Crystal record: In6P3AsSb2 (Pm)

This crystal was modelled from Ga6P3AsSb2 (Pm; itself made from GaP by substitution) by replacing Ga by In.

How was it computed?
The geometry is from PBEsol (VASP, 520 eV cutoff) under symmetry constraints. Values from the machine-learned potential SevenNet-0 follow a separate relaxation.

Computing times, on virtual CPUs of a shared server
Method | k-points | One run
PBEsol (VASP) | 4×6×3 | 3.5 min on 2 CPUs
r2SCAN+rVV10 (VASP) | 4×6×3 | 13 min on 4 CPUs
SevenNet-0 | n/a | under 1 s on 1 CPU
One run is the wall time to compute the 12-atom cell from scratch, at fixed geometry with those k-points, plus any analysis of its bands, orbitals and charges, which differs between methods.

The formation energy's elemental references include orthorhombic P.

Where are the atoms?
The crystal is monoclinic (Pm). Its primitive cell in extended XYZ format, in Å:
12
Lattice="7.5039 0 0.0074 0 -4.3293 0 -0.0105 0 -10.609" pbc="T T T"
P 3.793 -2.165 -8.046
P 7.457 0 -7.866
P 5.029 0 -0.824
In 7.349 0 -10.414
In 3.892 -2.165 -10.596
In 2.519 0 -7.323
In 1.131 -2.165 -3.601
In 6.219 -2.165 -7.08
In 5.095 0 -3.386
As 6.18 -2.165 -4.421
Sb 2.553 0 -4.526
Sb 1.243 -2.165 -0.823

What is known of its stability?
At 0 K, SevenNet-0 finds no imaginary vibration in a supercell of 24 atoms.

What does the calculation predict?
Method | Formation energy (eV/atom) | Volume per atom (Å³) | Bulk modulus (GPa)
PBEsol | −0.122 | 28.72 | n/a
SevenNet-0 | −0.153 | 30.10 | 42

It has no band gap in PBEsol.